Relaxed structures: MnHfO3

One point defect at a time was put into MnHfO3: Mn vacancy; Hf vacancy; Cu interstitial. The perfect cell has 40 atoms. Its lattice was held, and the atoms relaxed.

MnHfO3 (R3c), spin-polarized, relaxed in LDA:
{"group": "R3c", "cell": {"a": 5.253, "c": 14.227}, "sites": [["Hf", "6a", 0, 0, 0.495], ["Mn", "6a", 0, 0, 0.2826], ["O", "18b", 0.0369, 0.3562, 0.0629]]}

A neutral Mn vacancy in MnHfO3 (R3c), 40-atom cell, spin-polarized, relaxed in LDA:
39
Lattice="0 -6.0659 -4.7424 -5.2532 3.0329 -4.7424 5.2532 3.0329 -4.7424" pbc="T T T"
O 0.833 -1.706 -11.033
O -1.87 0.083 -10.981
O 1.053 1.572 -11.013
Mn 0.025 -0.01 -10.251
O -1.119 4.653 -8.694
O -3.537 -3.25 -8.602
O -0.735 -1.4 -8.584
O 4.556 -1.444 -8.601
O -3.625 0.059 -8.595
O 1.589 0.053 -8.607
O -0.833 1.379 -8.56
O 1.859 3.1 -8.586
O 1.735 -3.139 -8.523
Mn -2.635 -1.575 -7.85
Mn -0.047 3.11 -7.863
Mn 2.685 -1.485 -7.833
Hf 0.025 0.013 -7.168
O 3.506 -0.181 -6.26
O -1.601 3.11 -6.272
O 0.79 -4.565 -6.157
O -1.872 -2.974 -6.247
O 1.016 -1.477 -6.196
O -1.766 -0.129 -6.203
O -4.373 1.582 -6.163
O 0.89 1.572 -6.133
O 3.496 2.951 -6.132
Mn -0.047 -3.002 -5.356
Mn -2.594 1.538 -5.376
Mn 2.657 1.481 -5.289
Hf -2.63 -1.514 -4.836
Hf 2.65 -1.531 -4.833
Hf 0.012 3.044 -4.82
O -0.849 -1.872 -3.987
O 2.047 0.215 -4.006
O -1.189 1.683 -3.981
Hf 0.041 -2.952 -2.453
Hf -2.564 1.432 -2.463
Hf 2.511 1.512 -2.425
Hf 0.004 0.013 -0.192

A neutral Hf vacancy in MnHfO3 (R3c), 40-atom cell, spin-polarized, relaxed in LDA:
{"group": "R3", "cell": {"a": 10.506, "c": 14.227}, "sites": [["Hf", "3a", 0, 0, 0.996], ["Hf", "9b", 0.0003, 0.4945, 0.9964], ["Hf", "9b", 0.1714, 0.3457, 0.8291], ["Mn", "3a", 0, 0, 0.3157], ["Mn", "3a", 0, 0, 0.7818], ["Mn", "9b", 0.0026, 0.5034, 0.2751], ["Mn", "9b", 0.1766, 0.8222, 0.1241], ["O", "9b", 0, 0.6422, 0.8864], ["O", "9b", 0.0023, 0.8512, 0.3851], ["O", "9b", 0.0136, 0.1586, 0.8955], ["O", "9b", 0.0146, 0.8251, 0.7263], ["O", "9b", 0.0155, 0.3403, 0.7332], ["O", "9b", 0.1386, 0.4481, 0.2228], ["O", "9b", 0.158, 0.0032, 0.2424], ["O", "9b", 0.1616, 0.6685, 0.731]]}

A neutral Cu interstitial in MnHfO3 (R3c), 40-atom cell, spin-polarized, relaxed in LDA:
{"group": "R3", "cell": {"a": 10.506, "c": 14.227}, "sites": [["Cu", "3a", 0, 0, 0.6611], ["Hf", "3a", 0, 0, 0.0013], ["Hf", "3a", 0, 0, 0.4795], ["Hf", "9b", 0.004, 0.5003, 0.4941], ["Hf", "9b", 0.1667, 0.3337, 0.3246], ["Mn", "3a", 0, 0, 0.27], ["Mn", "3a", 0, 0, 0.8229], ["Mn", "9b", 0.0013, 0.5031, 0.7799], ["Mn", "9b", 0.0014, 0.5008, 0.2824], ["O", "9b", 0.0032, 0.1556, 0.3893], ["O", "9b", 0.0036, 0.3492, 0.8945], ["O", "9b", 0.0089, 0.1835, 0.7301], ["O", "9b", 0.0098, 0.6884, 0.7292], ["O", "9b", 0.0099, 0.8466, 0.905], ["O", "9b", 0.0131, 0.8256, 0.2258], ["O", "9b", 0.1712, 0.4861, 0.7317], ["O", "9b", 0.1746, 0.1569, 0.5584]]}
